ZnSc2SnN4 (Pm)

ZnSc2SnN4 was modelled from ZnGa2SnN4 (Pm; itself made from GaAlN2 by substitution) by replacing Ga by Sc.

How was it computed?
VASP relaxed the cell in r2SCAN, with PBE PAW potentials (N, Sc_sv, Zn, Sn_d), a 520 eV cutoff, Gaussian smearing of 0.02 eV. That geometry also served for G0W0@PBE (VASP). A copy was also relaxed with PBEsol (VASP).

Computing times, on virtual CPUs of a shared Intel Xeon server
Method | k-points | One run
r2SCAN (VASP) | 5×8×5 | 5.5 min on 2 CPUs
PBEsol (VASP) | 5×8×5 | 2.7 min on 1 CPU
HSEsol (VASP) | 3×5×3 | 3.5 min on 8 CPUs
G0W0@PBE (VASP) | 2×4×2 | 12 min on 16 CPUs
One run is the wall time to compute the 8-atom cell from scratch, at fixed geometry with those k-points, plus any analysis of its bands, orbitals and charges, which differs between methods.

The G0W0@PBE gap is rough, as its k-mesh is coarse.

Where are the atoms?
data_ZnSc2SnN4
_symmetry_space_group_name_H-M 'Pm'
_symmetry_Int_Tables_number 6
_cell_length_a 5.344
_cell_length_b 3.475
_cell_length_c 6.04
_cell_angle_alpha 90
_cell_angle_beta 90.07
_cell_angle_gamma 90
loop_
_atom_site_label
_atom_site_fract_x
_atom_site_fract_y
_atom_site_fract_z
N1 0.112 0 0.6652
N2 0.6153 0 0.0019
N3 0.1103 0.5 0.1663
N4 0.6126 0.5 0.4984
Zn1 0.9956 0.5 0.5091
Sc1 0.5083 0 0.659
Sc2 0.5136 0.5 0.1755
Sn1 0.0051 0 0.9913

What does the calculation predict?
Band gap (eV): r2SCAN gives 1.20, G0W0@PBE gives 1.61, PBEsol gives 0.80
Formation energy (eV/atom): r2SCAN gives −0.986, PBEsol gives −0.892
Volume per atom (Å³): r2SCAN gives 14.02, PBEsol gives 13.80
Harmonic-mean electron mass (m_e): r2SCAN gives 0.204, PBEsol gives 0.182

In r2SCAN the gap is indirect; the valence edge is mainly N p; the conduction edge is mainly N s and Sn s.

What is known of its stability?
At 0 K, the machine-learned potential PET-OMAD-S finds no imaginary vibration in a supercell of 32 atoms.